Relaxed structures: AuCu5Sn6

Films of AuCu5Sn6 with (11-20) faces were cut to different thicknesses. Each has the bulk's composition, and bare surfaces. Indices refer to the conventional cell of the ordered crystal (R-3). On the hexagonal axes of the simpler crystal in which Cu and Au aren't told apart, (11-20) is of the type {10-10}. The in-plane lattice was held at the bulk's, and all atoms relaxed.

AuCu5Sn6 (R-3), relaxed in r2SCAN:
{"group": "R-3", "cell": {"a": 7.245, "c": 15.322}, "sites": [["Au", "3a", 0, 0, 0], ["Cu", "3b", 0, 0, 0.5], ["Cu", "6c", 0, 0, 0.1704], ["Cu", "6c", 0, 0, 0.3339], ["Sn", "18f", 0.0001, 0.6569, 0.9143]]}

AuCu5Sn6 (R-3), relaxed in PBEsol:
{"group": "R-3", "cell": {"a": 7.207, "c": 15.219}, "sites": [["Au", "3a", 0, 0, 0], ["Cu", "3b", 0, 0, 0.5], ["Cu", "6c", 0, 0, 0.1703], ["Cu", "6c", 0, 0, 0.3339], ["Sn", "18f", 0.0002, 0.657, 0.9144]]}

The (11-20) surface of AuCu5Sn6 (R-3), 3.6 Å film, relaxed in r2SCAN:
12
Lattice="6.6013 0.0045 0 -1.3566 9.7069 0 0 0 15.475" pbc="T T F"
Sn 2.27 7.341 6.677
Sn 5.036 3.996 6.786
Sn 0.992 0.864 7.011
Cu 4.652 6.5 7.466
Cu 3.301 0.002 7.738
Au 2.622 4.856 7.738
Cu -0.001 8.079 7.656
Cu 5.246 1.632 7.819
Cu 0.593 3.211 8.009
Sn 4.253 8.848 8.464
Sn 0.209 5.715 8.689
Sn 2.975 2.37 8.798

The (11-20) surface of AuCu5Sn6 (R-3), 3.6 Å film, relaxed in PBEsol:
12
Lattice="6.5613 -0.0002 0 -1.3552 9.6519 0 0 0 15.475" pbc="T T F"
Sn 2.252 7.297 6.668
Sn 5.003 3.951 6.79
Sn 0.984 0.873 6.999
Cu 4.624 6.456 7.433
Cu -0.012 8.04 7.621
Cu 3.281 0 7.738
Au 2.603 4.826 7.738
Cu 5.219 1.612 7.854
Cu 0.582 3.196 8.042
Sn 4.222 8.779 8.476
Sn 0.203 5.701 8.685
Sn 2.954 2.355 8.807

The (11-20) surface of AuCu5Sn6 (R-3), 7.2 Å film, relaxed in r2SCAN:
24
Lattice="6.6013 0.0045 0 -1.3566 9.7069 0 0 0 19.0786" pbc="T T F"
Sn 2.294 7.392 6.726
Sn 5.024 4.057 6.764
Sn 0.967 0.8 6.861
Au 2.588 4.87 7.701
Cu 3.271 0.006 7.825
Cu 4.607 6.511 7.757
Cu 5.274 1.642 7.853
Cu 0.594 3.179 7.885
Cu 0.004 8.103 7.853
Sn 4.23 8.887 8.707
Sn 2.968 2.386 8.78
Sn 0.221 5.682 8.806
Sn 6.255 2.474 10.299
Sn 1.045 8.881 10.272
Sn 3.637 5.68 10.371
Cu 2.028 1.677 11.193
Cu 3.95 3.219 11.225
Cu 1.262 6.46 11.226
Cu -0.649 4.85 11.254
Cu 3.26 8.056 11.321
Au -1.322 9.693 11.377
Sn 1.655 4.056 12.218
Sn 4.2 0.803 12.314
Sn 5.573 7.175 12.353

The (11-20) surface of AuCu5Sn6 (R-3), 7.2 Å film, relaxed in PBEsol:
24
Lattice="6.5613 -0.0002 0 -1.3552 9.6519 0 0 0 19.0786" pbc="T T F"
Sn 2.283 7.349 6.746
Sn 4.996 4.03 6.779
Sn 0.961 0.783 6.877
Au 2.564 4.829 7.682
Cu 3.267 0.012 7.815
Cu 5.236 1.614 7.844
Cu 4.585 6.474 7.753
Cu -0.008 8.047 7.84
Cu 0.599 3.157 7.865
Sn 2.952 2.37 8.823
Sn 0.224 5.647 8.848
Sn 4.202 8.827 8.779
Sn 1.024 8.83 10.231
Sn 6.213 2.456 10.256
Sn 3.607 5.651 10.3
Cu 2.004 1.669 11.214
Cu 3.929 3.212 11.235
Cu 1.256 6.431 11.239
Cu -0.664 4.814 11.263
Cu 3.224 8.004 11.326
Au -1.316 9.649 11.397
Sn 1.642 4.042 12.202
Sn 4.169 0.795 12.299
Sn 5.526 7.128 12.333

The (11-20) surface of AuCu5Sn6 (R-3), 10.8 Å film, relaxed in r2SCAN:
36
Lattice="6.6013 0.0045 0 -1.3566 9.7069 0 0 0 22.6822" pbc="T T F"
Sn 5.044 4.071 6.704
Sn 2.319 7.381 6.673
Sn 0.994 0.787 6.767
Au 2.619 4.866 7.748
Cu 3.299 0.001 7.83
Cu 5.288 1.647 7.829
Cu 0.631 3.175 7.837
Cu 4.635 6.504 7.822
Cu 0.02 8.098 7.846
Sn 4.265 8.903 8.743
Sn 2.986 2.37 8.859
Sn 0.254 5.679 8.876
Sn -0.348 2.502 10.18
Sn 1.04 8.879 10.187
Sn 3.623 5.682 10.274
Au 0 0 11.341
Cu 2.017 1.666 11.287
Cu 3.956 3.252 11.339
Cu -0.678 4.853 11.341
Cu 1.289 6.459 11.343
Cu 3.228 8.045 11.395
Sn 1.621 4.029 12.408
Sn 4.205 0.833 12.495
Sn 5.593 7.21 12.502
Sn 4.991 4.032 13.806
Sn 2.259 7.341 13.824
Sn 0.98 0.808 13.94
Cu 5.225 1.613 14.836
Cu 4.613 6.536 14.845
Cu 3.302 0.003 14.852
Cu 0.61 3.207 14.86
Au 2.626 4.845 14.935
Cu -0.044 8.064 14.853
Sn 4.251 8.925 15.915
Sn 2.926 2.33 16.009
Sn 0.2 5.64 15.978

The (11-20) surface of AuCu5Sn6 (R-3), 10.8 Å film, relaxed in PBEsol:
36
Lattice="6.5613 -0.0002 0 -1.3552 9.6519 0 0 0 22.6822" pbc="T T F"
Sn 5.013 4.045 6.729
Sn 2.296 7.344 6.7
Sn 0.977 0.779 6.8
Au 2.59 4.83 7.733
Cu 3.281 0.014 7.829
Cu 5.244 1.626 7.834
Cu 0.628 3.159 7.837
Cu 4.606 6.467 7.817
Cu 0.001 8.049 7.848
Sn 4.221 8.843 8.797
Sn 2.964 2.363 8.907
Sn 0.254 5.652 8.915
Sn -0.349 2.486 10.17
Sn 3.597 5.643 10.246
Sn 1.024 8.826 10.174
Au 0 0 11.341
Cu 1.998 1.655 11.308
Cu 3.926 3.234 11.341
Cu -0.678 4.826 11.341
Cu 1.28 6.418 11.341
Cu 3.208 7.997 11.375
Sn 1.609 4.009 12.436
Sn 4.182 0.826 12.508
Sn -1.006 7.165 12.512
Sn 4.953 4 13.768
Sn 2.242 7.289 13.775
Sn 0.986 0.809 13.885
Cu 5.205 1.603 14.835
Cu 4.578 6.493 14.845
Cu -0.038 8.026 14.848
Cu 0.6 3.184 14.865
Au 2.616 4.822 14.949
Cu 1.925 9.637 14.854
Sn 4.229 8.873 15.882
Sn 2.91 2.308 15.983
Sn 0.193 5.607 15.953
